Relaxed structures from a DFT study of Na on C's site in SiC (F-43m)

They can include metastable forms and reference structures, such as a clean host or a free molecule. Learned potentials proposed many of the starting structures, and made any amorphous part.

A periodic cell (C71NaSi72, charge +2, atomic moments summing to 0.4 μB), relaxed in r2SCAN:
144
Lattice="-8.7134 -6.535 6.535 -8.7134 -6.535 -6.535 8.7134 -6.535 6.535" pbc="T T T"
Si -6.368 -6.554 -4.359
C -7.628 -7.563 -3.333
C -5.413 -5.423 -3.255
Si -4.373 -10.885 -2.182
Si -10.89 -8.71 -2.183
Si -6.537 -8.696 -2.198
Si -4.34 -6.54 -2.168
C -9.804 -11.971 -1.09
C -11.982 -9.8 -1.095
C -7.629 -9.786 -1.109
C -3.274 -9.802 -1.096
C -9.801 -7.617 -1.103
C -5.455 -7.616 -1.101
C -3.264 -5.446 -1.087
Si -8.719 -13.054 0.01
Si -10.891 -10.887 -0.006
Si -6.543 -10.885 -0.012
Si -2.227 -10.889 0.006
Si -8.717 -8.709 -0.011
Si -4.37 -8.709 -0.008
Si -0.001 -8.718 0.012
Si -6.543 -6.532 -0.005
Si -2.177 -6.535 -0.003
Si -4.37 -4.367 -0.004
Si -2.243 -2.231 -0.021
C -9.803 -14.155 1.095
C -11.978 -11.981 1.085
C -7.623 -11.979 1.087
C -3.292 -11.98 1.087
C -9.803 -9.801 1.081
C -5.453 -9.8 1.077
C -1.132 -9.783 1.081
C -7.628 -7.625 1.082
C -3.294 -7.603 1.077
C 1.081 -7.629 1.093
C -5.461 -5.442 1.085
C -1.09 -5.444 1.082
C -3.288 -3.282 1.097
C 1.085 -3.268 1.08
C -1.114 -1.095 1.065
Na 0.188 -11.994 1.263
Si -10.89 -13.072 2.178
Si -6.544 -13.078 2.182
Si -2.238 -13.063 2.182
Si -13.042 -10.881 2.182
Si -8.718 -10.905 2.16
Si -4.386 -10.886 2.18
Si -10.899 -8.72 2.161
Si -6.534 -8.712 2.163
Si -2.242 -8.663 2.197
Si 2.178 -8.701 2.175
Si -8.714 -6.537 2.166
Si -4.369 -6.519 2.171
Si -0.003 -6.524 2.177
Si -2.174 -4.36 2.175
Si 2.171 -4.36 2.179
Si 0.008 -2.183 2.159
Si -0.474 -10.35 2.706
C -7.612 -9.831 3.237
C -11.979 -14.162 3.267
C -7.629 -14.174 3.28
C -3.278 -14.165 3.267
C -9.802 -11.984 3.264
C -5.453 -11.991 3.266
C -1.14 -11.978 3.293
C -11.973 -9.797 3.269
C -3.31 -9.796 3.271
C 1.121 -9.75 3.319
C -9.809 -7.631 3.257
C -5.448 -7.622 3.257
C -1.098 -7.594 3.269
C 3.263 -7.621 3.263
C -3.268 -5.44 3.259
C 1.085 -5.441 3.266
C -1.087 -3.252 3.253
C 3.259 -3.259 3.257
Si -10.898 -10.905 4.346
Si -8.723 -8.791 4.276
Si 4.338 -8.723 4.345
Si -6.524 -6.529 4.323
Si -4.346 -4.353 4.342
Si -0.004 -4.351 4.349
Si -10.888 -15.251 4.357
Si -6.538 -15.266 4.372
Si -8.717 -13.077 4.357
Si -4.373 -13.076 4.361
Si -0.004 -13.051 4.354
Si -6.533 -10.905 4.355
Si -2.243 -10.868 4.407
Si 2.178 -10.891 4.368
Si -4.373 -8.706 4.36
Si -0.017 -8.648 4.421
Si -2.181 -6.516 4.357
Si 2.174 -6.527 4.353
C -9.8 -14.17 5.45
C -7.628 -11.984 5.442
C 1.081 -11.974 5.44
C -9.809 -9.81 5.436
C -5.449 -9.808 5.444
C 3.263 -9.804 5.447
C -7.595 -7.686 5.379
C -3.255 -7.63 5.435
C 5.423 -7.63 5.437
C -5.417 -5.475 5.422
C 3.261 -5.441 5.44
C -7.63 -16.395 5.496
C -5.457 -14.169 5.451
C -3.297 -11.99 5.464
C -1.098 -9.796 5.476
C 1.094 -7.595 5.471
Si -9.042 -6.948 6.103
Si -6.412 -17.448 6.535
Si -4.349 -15.242 6.528
Si -6.546 -13.074 6.535
Si -2.179 -13.069 6.532
Si -8.715 -10.902 6.529
Si -4.37 -10.896 6.546
Si -0.004 -10.889 6.544
Si -6.525 -8.744 6.535
Si 2.174 -8.713 6.539
Si -4.322 -6.546 6.516
Si 4.331 -6.537 6.531
Si -2.181 -8.708 6.55
C -5.423 -16.329 7.642
C -3.268 -14.156 7.619
C -5.462 -11.982 7.623
C -1.091 -11.986 7.623
C -3.265 -9.812 7.625
C 1.085 -9.8 7.625
C -5.407 -7.651 7.59
C 3.261 -7.628 7.626
Si -4.372 -13.072 8.699
Si -2.173 -10.893 8.707
Si 2.171 -10.889 8.708
Si -4.337 -8.731 8.715
Si -0.003 -8.715 8.716
Si 4.338 -8.716 8.717
C -3.29 -11.971 9.784
C 1.084 -11.986 9.799
C -1.087 -9.812 9.81
C 3.257 -9.81 9.807
Si -2.247 -13.089 10.834
Si 0.009 -10.902 10.883
C -1.114 -11.995 11.966

A periodic cell (C35NaSi36, charge +2, atomic moments summing to 0.4 μB), relaxed in r2SCAN:
72
Lattice="0 -4.3567 8.7134 8.7134 0 4.3567 -4.3567 8.7134 0" pbc="T T T"
Na 1.367 0.249 0.814
C -1.101 3.303 1.054
Si 0.026 2.276 2.129
Si -2.188 4.358 2.17
Si 0.027 6.487 2.179
Si 2.646 -0.398 2.658
C -1.04 1.111 3.217
C 1.09 -1.109 3.285
C 3.319 1.141 3.305
C 1.101 3.296 3.263
C -1.087 5.422 3.264
C 3.263 5.439 3.258
C 1.092 7.625 3.26
Si 0.012 0.031 4.344
Si -2.163 2.202 4.33
Si 6.519 2.209 4.348
Si 4.35 4.352 4.344
Si 4.409 0.004 4.407
Si 2.175 2.212 4.355
Si -0.007 4.35 4.363
Si -2.159 6.488 4.395
Si 2.137 6.485 4.35
C 1.087 1.123 5.423
C -1.103 3.282 5.448
C 3.265 3.281 5.442
C -3.286 5.442 5.447
C 5.435 5.443 5.437
C 3.268 -1.084 5.464
C 5.467 1.11 5.454
C 1.066 5.444 5.461
C 3.243 7.605 5.459
Si -0.006 -2.15 6.5
Si 2.176 0.048 6.503
Si 6.545 0.028 6.534
Si -0.009 2.2 6.524
Si 4.356 2.198 6.528
Si -2.21 4.364 6.524
Si 2.176 4.362 6.535
Si 4.364 6.518 6.529
Si 4.349 -2.167 6.554
C 5.451 -1.071 7.61
C 1.056 -1.024 7.572
C -1.104 1.111 7.599
C 3.265 1.106 7.607
C -3.307 3.245 7.596
C 1.07 3.284 7.616
C 5.445 3.276 7.611
C 3.265 5.458 7.613
C -1.163 5.46 7.668
Si 2.211 -1.945 8.649
Si 6.538 -2.157 8.69
Si -0.023 0.036 8.686
Si 4.377 0.034 8.683
Si -2.199 2.134 8.699
Si 2.162 2.184 8.687
Si -0.01 4.371 8.705
Si 4.351 4.362 8.69
C 5.421 -3.245 9.766
C 7.624 -1.067 9.773
C 3.299 -1.032 9.804
C 1.094 1.081 9.784
C 5.466 1.104 9.769
C -1.077 3.238 9.791
C 3.252 3.271 9.766
Si 4.333 2.136 10.823
Si 2.122 4.36 10.813
Si 4.37 -2.152 10.873
Si 2.182 0.015 10.888
Si 6.535 0.011 10.869
C 7.562 -3.216 11.913
C 5.446 -1.073 11.962
Si 3.854 3.98 12.628

A periodic cell (C71NaSi72, charge +2, atomic moments summing to 0.4 μB), relaxed in r2SCAN:
144
Lattice="-8.7134 -6.535 6.535 -8.7134 -6.535 -6.535 8.7134 -6.535 6.535" pbc="T T T"
Na -7.362 -6.325 -5.516
Si -6.009 -7.016 -3.814
C -7.634 -7.669 -3.25
C -5.395 -5.415 -3.221
Si -13.088 -10.883 -2.168
Si -10.89 -8.713 -2.183
Si -8.701 -6.536 -2.187
Si -6.517 -8.778 -2.129
Si -4.294 -6.556 -2.117
C -5.446 -11.987 -1.081
C -11.987 -9.804 -1.091
C -7.632 -9.832 -1.07
C -3.274 -9.801 -1.093
C -9.796 -7.625 -1.103
C -5.442 -7.635 -1.06
C -3.248 -5.438 -1.063
C -14.224 -11.983 -1.033
Si -13.069 -13.077 0.014
Si -10.895 -10.898 -0.007
Si -6.536 -10.906 0.014
Si -2.209 -10.877 0.003
Si -8.717 -8.72 -0.003
Si -4.355 -8.719 0.018
Si -0.02 -8.676 -0.014
Si -6.539 -6.543 0.009
Si -2.174 -6.533 0.016
Si -4.372 -4.366 0.001
Si -0.008 -4.38 -0.003
Si -2.235 -2.244 -0.022
C -11.986 -11.989 1.089
C -7.628 -11.99 1.087
C -3.27 -11.984 1.083
C -9.808 -9.81 1.08
C -5.447 -9.809 1.096
C -1.111 -9.773 1.059
C -7.628 -7.635 1.088
C -3.275 -7.616 1.096
C 1.086 -7.619 1.084
C -5.456 -5.448 1.09
C -1.092 -5.449 1.102
C -3.286 -3.284 1.1
C 1.088 -3.293 1.089
C -1.106 -1.113 1.077
Si 0.004 -10.779 2.147
Si -4.364 -15.246 2.181
Si -10.881 -13.079 2.173
Si -6.539 -13.07 2.172
Si -2.187 -13.059 2.169
Si -13.06 -10.893 2.171
Si -8.72 -10.905 2.162
Si -4.361 -10.893 2.181
Si -10.902 -8.727 2.157
Si -6.537 -8.717 2.174
Si -2.192 -8.698 2.181
Si 2.184 -8.681 2.185
Si -8.714 -6.543 2.164
Si -4.37 -6.532 2.183
Si -0.002 -6.535 2.184
Si -2.188 -4.368 2.189
Si 2.184 -4.386 2.181
Si 0.007 -2.223 2.179
C -1.041 -11.984 3.211
C -5.457 -16.338 3.27
C -11.952 -14.172 3.269
C -7.634 -14.151 3.252
C -3.259 -14.159 3.258
C -9.807 -11.982 3.257
C -5.446 -11.987 3.263
C -11.985 -9.805 3.261
C -7.622 -9.822 3.253
C -3.266 -9.803 3.261
C 1.109 -9.78 3.268
C -9.812 -7.637 3.253
C -5.459 -7.623 3.277
C -1.093 -7.625 3.268
C 3.271 -7.611 3.268
C 1.088 -5.454 3.271
C -3.289 -5.449 3.282
C -1.093 -3.273 3.266
C 3.274 -3.309 3.272
Si -6.539 -15.221 4.328
Si -8.721 -13.068 4.345
Si -4.352 -13.07 4.346
Si -10.899 -10.907 4.342
Si -6.536 -10.909 4.349
Si -2.162 -10.885 4.336
Si -8.736 -8.776 4.303
Si 4.34 -8.726 4.343
Si -6.555 -6.526 4.345
Si -10.879 -15.255 4.36
Si 2.176 -10.891 4.363
Si -4.36 -8.715 4.354
Si -0.001 -8.703 4.36
Si -2.187 -6.538 4.36
Si 2.178 -6.534 4.362
Si -0.003 -4.37 4.36
Si 4.355 -4.374 4.365
C -7.66 -16.291 5.409
C -5.447 -14.158 5.434
C -9.813 -14.143 5.441
C -7.631 -11.986 5.438
C -3.25 -11.986 5.422
C 1.095 -11.989 5.438
C -9.812 -9.822 5.438
C -5.446 -9.815 5.435
C -1.081 -9.806 5.433
C 3.263 -9.804 5.446
C -7.649 -7.645 5.439
C -3.28 -7.626 5.446
C 1.09 -7.623 5.446
C 5.434 -7.634 5.437
C -1.096 -5.452 5.442
Si -6.527 -17.239 6.497
Si -4.342 -15.228 6.521
Si -6.539 -13.071 6.522
Si -2.167 -13.071 6.522
Si -4.345 -10.907 6.52
Si 0.004 -10.895 6.527
Si -6.528 -8.778 6.54
Si -2.176 -8.719 6.525
Si 2.175 -8.714 6.534
Si -0.003 -6.538 6.53
Si 4.344 -6.539 6.537
C -5.429 -16.298 7.64
C -3.262 -14.152 7.613
C -5.447 -11.988 7.605
C -1.079 -11.991 7.615
C -3.243 -9.834 7.607
C 1.086 -9.804 7.618
C -5.413 -7.683 7.624
C -1.092 -7.63 7.611
C 3.265 -7.629 7.625
Si -4.367 -13.073 8.691
Si -2.163 -10.906 8.697
Si 2.174 -10.888 8.705
Si -4.301 -8.783 8.73
Si -0.004 -8.712 8.701
C -3.287 -11.978 9.772
C 1.081 -11.983 9.796
C -1.092 -9.806 9.791
Si -2.252 -13.091 10.812
Si -0.001 -10.881 10.855
C -1.155 -11.953 11.916
Si -0.422 -13.382 12.678

A periodic cell (C35NaSi36, charge +2, atomic moments summing to 0.4 μB), relaxed in r2SCAN:
72
Lattice="0 -4.3567 8.7134 8.7134 0 4.3567 -4.3567 8.7134 0" pbc="T T T"
Na 0.582 1.803 0.816
C -1.132 3.293 1.1
Si 2.192 -0.083 2.148
Si 2.18 4.344 2.176
Si -2.226 4.386 2.209
Si 0.009 6.518 2.179
Si -0.475 2.611 2.706
C 3.252 1.064 3.235
C 1.075 -1.115 3.263
C -1.137 1.032 3.311
C 1.117 3.273 3.291
C 3.271 5.41 3.262
C -1.092 5.457 3.275
C 1.097 7.599 3.268
Si 4.354 -0.023 4.339
Si 2.185 2.152 4.347
Si 2.158 6.476 4.341
Si 0.005 -0.028 4.364
Si 6.514 2.154 4.379
Si 4.358 4.324 4.357
Si -0.018 4.37 4.391
Si -2.178 6.529 4.362
C 3.277 -1.105 5.442
C 1.087 1.075 5.435
C 5.437 1.064 5.447
C 3.272 3.236 5.437
C 1.111 5.414 5.438
C 5.429 5.436 5.441
C -1.083 3.244 5.476
C -3.254 5.42 5.453
C 3.236 7.559 5.462
Si 0.024 -2.213 6.527
Si 2.201 0.017 6.504
Si 6.524 -0.019 6.527
Si 0.011 2.155 6.547
Si 4.354 2.165 6.534
Si -2.172 4.33 6.53
Si 2.196 4.322 6.535
Si 0.062 6.528 6.487
Si 4.35 6.501 6.548
C 1.116 -1.112 7.632
C 5.459 -1.114 7.622
C -1.075 1.05 7.622
C 3.28 1.068 7.628
C -3.233 3.186 7.585
C 1.111 3.235 7.622
C 5.416 3.252 7.637
C -1.011 5.393 7.573
C 3.267 5.418 7.628
Si 2.57 -1.946 8.414
Si 6.554 -2.202 8.717
Si 0.008 0.019 8.729
Si 4.407 0.011 8.699
Si -2.158 2.128 8.713
Si 2.192 2.159 8.714
Si 0.041 4.312 8.714
Si 4.346 4.341 8.724
Si 6.497 2.18 8.759
C 5.465 -3.293 9.806
C 3.316 -1.093 9.82
C 7.641 -1.122 9.818
C 1.104 1.07 9.808
C 5.455 1.058 9.824
C -1.067 3.224 9.774
C 3.277 3.239 9.814
Si 4.38 -2.216 10.899
Si 6.55 -0.04 10.904
Si 4.35 2.115 10.868
Si 2.183 4.321 10.891
C 7.67 -3.304 12.028
C 5.457 -1.124 11.986
Si 4.246 4.057 12.932

A periodic cell (C35NaSi36, charge +4, atomic moments summing to 0.4 μB), relaxed in r2SCAN:
72
Lattice="0 -4.3567 8.7134 8.7134 0 4.3567 -4.3567 8.7134 0" pbc="T T T"
C -1.117 3.286 1.036
Na 1.094 1.056 1.333
Si -2.24 4.391 2.161
Si 0.049 6.47 2.154
Si 2.579 -0.413 2.525
Si -0.386 2.56 2.507
C 3.285 1.087 3.249
C 1.103 3.266 3.247
C -1.091 5.429 3.247
C 3.261 5.418 3.231
C 1.099 7.605 3.239
C 1.077 -1.114 3.255
C -1.094 1.077 3.255
Si 6.509 2.169 4.328
Si 4.347 4.33 4.32
Si 2.16 6.482 4.316
Si 0.009 0 4.358
Si 4.407 -0.018 4.372
Si 2.176 2.166 4.351
Si -0.011 4.374 4.383
Si -2.174 6.486 4.382
C 3.276 -1.101 5.427
C 1.082 1.093 5.416
C 5.456 1.091 5.431
C -1.096 3.257 5.435
C 3.266 3.252 5.413
C -3.277 5.421 5.43
C 1.106 5.428 5.428
C 5.425 5.441 5.405
C 3.265 7.616 5.436
Si -0.001 -2.188 6.48
Si 2.192 0.037 6.475
Si 6.527 0.01 6.507
Si -0.003 2.172 6.523
Si 4.353 2.179 6.507
Si -2.19 4.346 6.5
Si 2.193 4.334 6.517
Si 0.051 6.543 6.486
Si 4.358 6.505 6.505
C 1.065 -1.083 7.575
C 5.464 -1.094 7.592
C -1.092 1.077 7.598
C 3.274 1.081 7.592
C -3.252 3.235 7.582
C 1.09 3.256 7.596
C 5.435 3.261 7.602
C -1.075 5.416 7.584
C 3.272 5.439 7.592
Si 2.461 -1.899 8.375
Si 6.553 -2.183 8.678
Si 0 0.015 8.682
Si 4.391 0.017 8.661
Si -2.184 2.138 8.688
Si 2.18 2.168 8.671
Si 6.489 2.189 8.736
Si 0.029 4.345 8.682
Si 4.343 4.348 8.684
C -1.061 3.225 9.749
C 5.447 -3.272 9.757
C 3.275 -1.107 9.783
C 7.63 -1.096 9.771
C 1.104 1.062 9.763
C 5.447 1.062 9.787
C 3.264 3.248 9.768
Si 2.176 -0.004 10.849
Si 4.333 2.125 10.826
Si 2.147 4.333 10.816
Si 4.387 -2.198 10.855
Si 6.544 -0.023 10.873
C 7.606 -3.256 11.934
C 5.444 -1.107 11.949
Si 4.066 4.061 12.733

A periodic cell (C35NaSi36, charge +4, net moment 1 μB), relaxed in HSE06:
72
Lattice="0 -4.3567 8.7134 8.7134 0 4.3567 -4.3567 8.7134 0" pbc="T T T"
C -1.127 3.306 1.069
Na 1.477 1.468 1.48
Si -2.247 4.418 2.188
Si 0.065 6.476 2.183
Si 2.523 -0.414 2.523
Si -0.412 2.527 2.515
C 1.071 -1.126 3.303
C -1.123 1.081 3.3
C 3.269 1.076 3.262
C 1.081 3.265 3.256
C -1.091 5.448 3.273
C 3.263 5.431 3.259
C 1.096 7.619 3.268
Si 4.345 4.345 4.348
Si 2.179 6.514 4.34
Si -0.002 0.005 4.385
Si 4.411 -0.006 4.396
Si 2.172 2.178 4.376
Si 6.508 2.182 4.352
Si -0.01 4.389 4.402
Si -2.178 6.479 4.425
C 3.276 -1.09 5.447
C 1.072 1.111 5.431
C 3.263 3.261 5.435
C 1.122 5.436 5.436
C 5.42 5.462 5.43
C 5.454 1.105 5.458
C -1.095 3.27 5.453
C -3.283 5.425 5.468
C 3.258 7.623 5.47
Si -0.009 -2.178 6.513
Si 6.519 0.009 6.534
Si 2.19 0.067 6.479
Si -0.008 2.185 6.547
Si 4.354 2.193 6.534
Si 2.192 4.344 6.541
Si -2.188 4.351 6.53
Si 0.072 6.547 6.488
Si 4.343 6.515 6.536
C 1.073 -1.057 7.584
C 5.454 -1.088 7.623
C -1.092 1.085 7.623
C 3.271 1.094 7.615
C -3.249 3.256 7.623
C 1.089 3.265 7.62
C 5.442 3.275 7.628
C -1.055 5.427 7.593
C 3.266 5.443 7.624
Si 2.518 -1.838 8.302
Si 6.547 -2.179 8.708
Si 0.001 0.027 8.708
Si 4.396 0.043 8.693
Si -2.181 2.153 8.711
Si 2.187 2.188 8.701
Si 0.038 4.356 8.714
Si 4.342 4.355 8.714
Si 6.474 2.2 8.777
C 5.456 -3.27 9.795
C 3.269 -1.102 9.789
C 7.621 -1.087 9.798
C 1.111 1.073 9.781
C 5.436 1.08 9.832
C -1.053 3.229 9.786
C 3.266 3.264 9.803
Si 4.394 -2.193 10.878
Si 2.179 0.018 10.873
Si 6.539 -0.013 10.901
Si 4.334 2.162 10.88
Si 2.171 4.346 10.871
C 7.615 -3.243 11.978
C 5.435 -1.094 11.975
Si 4.185 4.189 12.9

A periodic cell (C35NaSi36, charge +2, net moment 1 μB), relaxed in HSE06:
72
Lattice="0 -4.3567 8.7134 8.7134 0 4.3567 -4.3567 8.7134 0" pbc="T T T"
C -1.14 3.298 1.066
Si -0.162 2.173 2.165
Si -2.213 4.368 2.185
Si 0.049 6.483 2.201
Si 2.557 -0.47 2.68
C 1.075 3.217 3.2
C 1.037 -1.149 3.343
C -1.136 1.082 3.299
C 3.286 1.091 3.286
C -1.1 5.429 3.277
C 3.251 5.44 3.265
C 1.101 7.618 3.278
Si 2.159 2.191 4.342
Si 6.494 2.207 4.348
Si -0.014 4.32 4.342
Si -0.032 0.013 4.38
Si 4.413 -0.001 4.401
Si 8.552 0.019 4.381
Si 4.332 4.364 4.359
Si -2.191 6.458 4.435
Si 2.174 6.515 4.357
C 3.26 -1.087 5.447
C 1.058 1.13 5.42
C 3.249 3.266 5.435
C 1.098 5.418 5.416
C 5.45 1.107 5.469
C -1.11 3.28 5.463
C -3.3 5.422 5.489
C 5.417 5.455 5.458
C 3.222 7.611 5.482
Si -0.034 -2.169 6.531
Si 2.166 0.086 6.472
Si -0.027 2.198 6.547
Si 4.347 2.204 6.535
Si 2.173 4.347 6.537
Si 0.053 6.533 6.496
Si 4.327 6.52 6.546
Si 6.513 0.001 6.561
Si -2.204 4.355 6.564
C 5.439 -1.086 7.633
C 1.035 -1.018 7.562
C -1.118 1.116 7.639
C 3.26 1.113 7.619
C 1.076 3.269 7.63
C 5.43 3.278 7.632
C -1.072 5.447 7.612
C 3.247 5.441 7.634
C -3.296 3.327 7.705
Si 2.577 -1.682 8.206
Si 6.531 -2.17 8.716
Si -0.029 0.027 8.714
Si 4.399 0.067 8.712
Si -2.211 2.186 8.746
Si 2.174 2.192 8.717
Si 6.512 2.206 8.736
Si 0.028 4.357 8.724
Si 4.332 4.351 8.722
C 5.441 -3.264 9.803
Na 2 -3.248 9.801
C 3.286 -1.069 9.785
C 7.597 -1.075 9.813
C 1.094 1.076 9.791
C 5.435 1.133 9.84
C -1.074 3.251 9.834
C 3.253 3.272 9.817
Si 4.386 -2.169 10.885
Si 2.169 -0.005 10.875
Si 6.517 0.02 10.907
Si 4.334 2.204 10.923
Si 2.166 4.359 10.89
C 7.574 -3.234 11.976
C 5.416 -1.071 11.979

A periodic cell (C35NaSi36, net moment 1 μB), relaxed in HSE06:
72
Lattice="0 -4.3567 8.7134 8.7134 0 4.3567 -4.3567 8.7134 0" pbc="T T T"
C -1.148 3.296 1.066
Si -0.163 2.156 2.149
Si -2.209 4.365 2.187
Si 0.017 6.51 2.216
Si 2.621 -0.517 2.708
C 1.067 3.211 3.2
C 1.019 -1.138 3.329
C -1.142 1.087 3.305
C 3.293 1.112 3.29
C -1.1 5.402 3.276
C 3.25 5.441 3.268
C 1.12 7.618 3.276
Si 2.162 2.185 4.336
Si -0.019 4.313 4.342
Si -0.026 0.011 4.373
Si 4.384 -0.02 4.377
Si 8.553 0.043 4.397
Si 6.49 2.203 4.351
Si 4.334 4.366 4.356
Si -2.173 6.492 4.402
Si 2.171 6.518 4.356
C 1.072 1.121 5.425
C 3.25 3.272 5.43
C 1.091 5.424 5.418
C 3.262 -1.088 5.451
C 5.444 1.1 5.468
C -1.114 3.272 5.464
C -3.289 5.433 5.483
C 5.419 5.46 5.457
C 3.22 7.614 5.475
Si -0.028 -2.163 6.537
Si 4.38 -2.164 6.524
Si 2.184 0.053 6.505
Si -0.019 2.193 6.543
Si 4.344 2.206 6.534
Si 2.17 4.35 6.533
Si 4.327 6.535 6.55
Si 6.512 0 6.563
Si -2.203 4.359 6.566
C 5.46 -1.088 7.636
C 1.016 -1.023 7.573
C -1.119 1.115 7.633
C 3.259 1.139 7.621
C 1.081 3.267 7.624
C 5.427 3.281 7.632
C -1.069 5.427 7.61
C 3.248 5.439 7.631
C -3.311 3.33 7.702
Si 2.615 -1.653 8.195
Si 6.533 -2.168 8.715
Si -0.029 0.024 8.716
Si 4.364 0.035 8.696
Si -2.206 2.198 8.735
Si 2.172 2.193 8.718
Si 6.506 2.203 8.736
Si 0.017 4.349 8.709
Si 4.339 4.358 8.724
Na 2.019 -3.258 9.819
C 5.435 -3.264 9.802
C 3.289 -1.069 9.824
C 7.597 -1.076 9.813
C 1.09 1.079 9.801
C 5.426 1.129 9.833
C -1.068 3.247 9.792
C 3.252 3.277 9.814
Si 4.376 -2.163 10.898
Si 2.166 -0.011 10.881
Si 6.516 0.021 10.902
Si 4.331 2.206 10.92
Si 2.164 4.357 10.891
C 7.57 -3.234 11.972
C 5.424 -1.067 11.982

A periodic cell (C35NaSi36, charge +4, net moment 1 μB), relaxed in DD-RSH-CAM:
72
Lattice="0 -4.3567 8.7134 8.7134 0 4.3567 -4.3567 8.7134 0" pbc="T T T"
C -1.127 3.305 1.067
Na 1.48 1.47 1.482
Si -2.247 4.418 2.188
Si 0.064 6.477 2.183
Si 2.523 -0.413 2.523
Si -0.411 2.527 2.515
C 1.069 -1.126 3.303
C -1.122 1.079 3.299
C 3.269 1.078 3.262
C 1.083 3.265 3.256
C -1.091 5.448 3.273
C 3.263 5.43 3.259
C 1.096 7.619 3.267
Si 4.345 4.344 4.348
Si 2.179 6.513 4.339
Si -0.001 0.006 4.385
Si 4.41 -0.006 4.396
Si 2.172 2.178 4.376
Si 6.507 2.182 4.353
Si -0.01 4.389 4.401
Si -2.178 6.48 4.424
C 3.275 -1.09 5.448
C 1.072 1.112 5.432
C 3.263 3.261 5.435
C 1.122 5.436 5.436
C 5.419 5.461 5.429
C 5.453 1.105 5.458
C -1.095 3.269 5.454
C -3.283 5.425 5.467
C 3.258 7.622 5.471
Si -0.008 -2.178 6.512
Si 6.519 0.01 6.534
Si 2.19 0.067 6.48
Si -0.008 2.186 6.548
Si 4.353 2.192 6.533
Si 2.192 4.344 6.541
Si -2.188 4.352 6.529
Si 0.072 6.548 6.489
Si 4.344 6.515 6.536
C 1.071 -1.057 7.585
C 5.454 -1.088 7.624
C -1.092 1.084 7.623
C 3.27 1.094 7.616
C -3.247 3.255 7.623
C 1.088 3.266 7.621
C 5.442 3.274 7.627
C -1.055 5.426 7.594
C 3.266 5.443 7.623
Si 2.518 -1.838 8.303
Si 6.548 -2.179 8.708
Si 0.002 0.028 8.709
Si 4.396 0.043 8.693
Si -2.181 2.152 8.713
Si 2.186 2.188 8.701
Si 0.038 4.357 8.715
Si 4.342 4.355 8.713
Si 6.474 2.201 8.777
C 5.457 -3.27 9.795
C 3.27 -1.102 9.791
C 7.622 -1.087 9.798
C 1.111 1.074 9.781
C 5.436 1.081 9.832
C -1.053 3.23 9.785
C 3.266 3.265 9.802
Si 4.395 -2.194 10.877
Si 2.179 0.018 10.873
Si 6.54 -0.012 10.901
Si 4.333 2.162 10.879
Si 2.171 4.345 10.871
C 7.615 -3.242 11.978
C 5.435 -1.094 11.974
Si 4.181 4.184 12.895

A periodic cell (C35NaSi36, charge +2, net moment 1 μB), relaxed in DD-RSH-CAM:
72
Lattice="0 -4.3567 8.7134 8.7134 0 4.3567 -4.3567 8.7134 0" pbc="T T T"
C -1.14 3.299 1.066
Si -0.161 2.178 2.169
Si -2.213 4.368 2.185
Si 0.049 6.484 2.201
Si 2.556 -0.469 2.678
C 1.077 3.22 3.202
C 1.036 -1.149 3.343
C -1.136 1.082 3.3
C 3.285 1.092 3.285
C -1.1 5.429 3.277
C 3.251 5.44 3.265
C 1.101 7.618 3.278
Si 2.159 2.191 4.343
Si 6.495 2.207 4.349
Si -0.015 4.321 4.343
Si -0.031 0.013 4.38
Si 4.413 -0.001 4.401
Si 8.552 0.015 4.377
Si 4.332 4.363 4.359
Si -2.191 6.458 4.435
Si 2.174 6.515 4.357
C 3.26 -1.087 5.448
C 1.058 1.131 5.42
C 3.25 3.266 5.435
C 1.098 5.419 5.417
C 5.45 1.107 5.469
C -1.11 3.28 5.463
C -3.3 5.422 5.489
C 5.417 5.454 5.458
C 3.222 7.61 5.482
Si -0.034 -2.169 6.531
Si 2.166 0.086 6.472
Si -0.027 2.198 6.547
Si 4.348 2.203 6.535
Si 2.173 4.348 6.537
Si 0.053 6.533 6.497
Si 4.327 6.52 6.546
Si 6.514 0.001 6.561
Si -2.204 4.355 6.563
C 5.44 -1.086 7.633
C 1.034 -1.018 7.562
C -1.118 1.116 7.638
C 3.259 1.113 7.62
C 1.075 3.269 7.63
C 5.43 3.278 7.633
C -1.073 5.447 7.613
C 3.248 5.441 7.634
C -3.295 3.324 7.703
Si 2.575 -1.683 8.209
Si 6.531 -2.17 8.716
Si -0.029 0.028 8.715
Si 4.398 0.066 8.712
Si -2.21 2.185 8.746
Si 2.173 2.192 8.717
Si 6.512 2.206 8.737
Si 0.027 4.358 8.724
Si 4.333 4.351 8.722
C 5.442 -3.263 9.803
Na 2 -3.248 9.801
C 3.286 -1.069 9.786
C 7.597 -1.076 9.813
C 1.094 1.076 9.791
C 5.435 1.132 9.84
C -1.075 3.252 9.833
C 3.253 3.272 9.817
Si 4.386 -2.17 10.885
Si 2.169 -0.004 10.875
Si 6.517 0.02 10.908
Si 4.333 2.203 10.921
Si 2.166 4.359 10.89
C 7.574 -3.234 11.975
C 5.416 -1.071 11.979
